Computed properties of NbPd6Cu (Amm2)

NbPd6Cu was modelled from NbPd6Cu (P4/mmm) by rearranging the Cu and Nb atoms into a pattern of space group Amm2.

Our DFT code relaxed the cell in r2SCAN, with our DFT code's soft PAW datasets, plane waves to 500 eV, Gaussian smearing of 0.1 eV. That geometry also served for the hybrid HSE06 (our DFT code). A copy was also relaxed with PBEsol (VASP).

Computing times, on virtual CPUs of a shared AMD EPYC server
Method | k-points | One run
r2SCAN (our DFT code) | 6×4×6 | 4.8 min on 2 CPUs
r2SCAN (GPAW) | 6×4×6 | not given
PBEsol (VASP) | 6×4×6 | not given
r2SCAN (our DFT code, second run) | 6×4×6 | 2.7 min on 2 CPUs
HSE06 (our DFT code) | 6×4×6 | 6.1 min on 16 CPUs
One run is the wall time to compute the 24-atom cell from scratch, at fixed geometry with those k-points, plus any analysis of its bands, orbitals and charges, which differs between methods.

HSE06 tends to make a metal's bands too wide and its moments too large, so a GGA is often nearer to measurement. The density of states is a broadened average over interpolated bands, and can be 20% or more from the value at the Fermi level itself. The k-mesh alone can make changes of about 3% in the density of states, so its trend here is hardly resolved.

data_NbPd6Cu
_symmetry_space_group_name_H-M 'Amm2'
_symmetry_Int_Tables_number 38
_cell_length_a 7.741
_cell_length_b 5.526
_cell_length_c 16.563
_cell_angle_alpha 90
_cell_angle_beta 90
_cell_angle_gamma 90
loop_
_atom_site_label
_atom_site_fract_x
_atom_site_fract_y
_atom_site_fract_z
Cu1 0.5 0 0.9997
Cu2 0.5 0 0.336
Nb1 0.5 0 0.6614
Cu3 0 0 0.997
Nb2 0 0 0.3379
Nb3 0 0 0.6681
Pd1 0 0 0.5007
Pd2 0 0 0.8312
Pd3 0 0 0.17
Pd4 0.5 0 0.5002
Pd5 0.5 0 0.8331
Pd6 0.5 0 0.1656
Pd7 0.2476 0.2493 0.4161
Pd8 0.2526 0.25 0.2498
Pd9 0.2482 0.25 0.0838

Property | Method and value
Formation energy (eV/atom) | r2SCAN gives −0.300, PBEsol gives −0.306
Volume per atom (Å³) | r2SCAN gives 14.76, PBEsol gives 14.43
Density of states within 0.4 eV of E_F (states/eV per atom) | r2SCAN gives 0.69, HSE06 gives 0.48, PBEsol gives 0.76

It has no band gap in r2SCAN, and the states at the Fermi level are mainly Pd d. It has none in HSE06 either.

At 0 K, the machine-learned potential PET-OMat-S finds no imaginary vibration in a supercell of 48 atoms. In r2SCAN another ordering, of space group Cmmm, lies 6 meV/atom lower.